Relaxed structures: NiCuAl2

The amount of Au in NiCuAl2 was varied, by putting it in place of one Cu atom in cells of 32 and 16 atoms. In each cell the atoms and the lattice relaxed.

Au substituting for Cu in NiCuAl2 (P4/mmm), 12.5% Au, relaxed in PBEsol (VASP):
{"group": "I4/mmm", "cell": {"a": 8.21, "c": 11.854}, "sites": [["Al", "16n", 0, 0.2498, 0.3697], ["Al", "16n", 0, 0.2549, 0.1339], ["Au", "2a", 0, 0, 0], ["Cu", "2b", 0, 0, 0.5], ["Cu", "4c", 0, 0.5, 0], ["Cu", "8h", 0.2476, 0.2476, 0.5], ["Ni", "4d", 0, 0.5, 0.25], ["Ni", "4e", 0, 0, 0.2527], ["Ni", "8f", 0.25, 0.25, 0.25]]}

Au substituting for Cu in NiCuAl2 (P4/mmm), 25% Au, relaxed in PBEsol (VASP):
{"group": "I4/mmm", "cell": {"a": 5.806, "c": 12.016}, "sites": [["Al", "16m", 0.2437, 0.2437, 0.3662], ["Au", "2a", 0, 0, 0], ["Cu", "2b", 0, 0, 0.5], ["Cu", "4c", 0, 0.5, 0], ["Ni", "4d", 0, 0.5, 0.25], ["Ni", "4e", 0, 0, 0.2459]]}
